Relaxed structures: Pt10Zn3Sn3

Biaxial strain was applied to Pt10Zn3Sn3 in the (100) plane. Positive strain is tensile. Indices refer to the conventional cell of the ordered crystal (Amm2). The atoms and the rest of the lattice relaxed, so that the only stress is the imposed one.

Pt10Zn3Sn3 (Amm2), -2.4% biaxial strain in the (100) plane, relaxed in PBEsol (VASP):
{"group": "Amm2", "cell": {"a": 8.327, "b": 7.499, "c": 7.887}, "sites": [["Pt", "4c", 0.2527, 0, 0.5062], ["Pt", "4d", 0, 0.2089, 0.0026], ["Pt", "4e", 0.5, 0.238, 0.9995], ["Pt", "8f", 0.2531, 0.2463, 0.249], ["Sn", "2a", 0, 0, 0.2959], ["Sn", "4c", 0.2628, 0, 0.991], ["Zn", "2a", 0, 0, 0.7098], ["Zn", "2b", 0.5, 0, 0.2801], ["Zn", "2b", 0.5, 0, 0.7196]]}

Pt10Zn3Sn3 (Amm2), -1.2% biaxial strain in the (100) plane, relaxed in PBEsol (VASP):
{"group": "Amm2", "cell": {"a": 8.201, "b": 7.591, "c": 7.984}, "sites": [["Pt", "4c", 0.2519, 0, 0.5055], ["Pt", "4d", 0, 0.2119, 0.0031], ["Pt", "4e", 0.5, 0.2391, 0.9996], ["Pt", "8f", 0.253, 0.2474, 0.2491], ["Sn", "2a", 0, 0, 0.2929], ["Sn", "4c", 0.263, 0, 0.9912], ["Zn", "2a", 0, 0, 0.7119], ["Zn", "2b", 0.5, 0, 0.2816], ["Zn", "2b", 0.5, 0, 0.7182]]}

Pt10Zn3Sn3 (Amm2), +1.2% biaxial strain in the (100) plane, relaxed in PBEsol (VASP):
{"group": "Amm2", "cell": {"a": 7.949, "b": 7.776, "c": 8.177}, "sites": [["Pt", "4c", 0.2509, 0, 0.5052], ["Pt", "4d", 0, 0.2184, 0.0044], ["Pt", "4e", 0.5, 0.2404, 0.0001], ["Pt", "8f", 0.2529, 0.249, 0.2496], ["Sn", "2a", 0, 0, 0.2877], ["Sn", "4c", 0.2626, 0, 0.9901], ["Zn", "2a", 0, 0, 0.7146], ["Zn", "2b", 0.5, 0, 0.2839], ["Zn", "2b", 0.5, 0, 0.7159]]}

Pt10Zn3Sn3 (Amm2), +2.4% biaxial strain in the (100) plane, relaxed in PBEsol (VASP):
{"group": "Amm2", "cell": {"a": 7.821, "b": 7.868, "c": 8.274}, "sites": [["Pt", "4c", 0.2507, 0, 0.5048], ["Pt", "4d", 0, 0.2219, 0.0053], ["Pt", "4e", 0.5, 0.2403, 0.0006], ["Pt", "8f", 0.253, 0.2499, 0.75], ["Sn", "2a", 0, 0, 0.2855], ["Sn", "4c", 0.2616, 0, 0.9892], ["Zn", "2a", 0, 0, 0.7151], ["Zn", "2b", 0.5, 0, 0.2848], ["Zn", "2b", 0.5, 0, 0.7147]]}

Pt10Zn3Sn3 (Amm2), +2.4% biaxial strain in the (100) plane, other dimensions held, relaxed in PBEsol (VASP):
{"group": "Amm2", "cell": {"a": 8.074, "b": 7.868, "c": 8.274}, "sites": [["Pt", "4c", 0.2507, 0, 0.5048], ["Pt", "4d", 0, 0.2162, 0.0058], ["Pt", "4e", 0.5, 0.2397, 0.0001], ["Pt", "8f", 0.253, 0.2495, 0.2497], ["Sn", "2a", 0, 0, 0.2906], ["Sn", "4c", 0.263, 0, 0.9896], ["Zn", "2a", 0, 0, 0.7104], ["Zn", "2b", 0.5, 0, 0.2883], ["Zn", "2b", 0.5, 0, 0.7115]]}
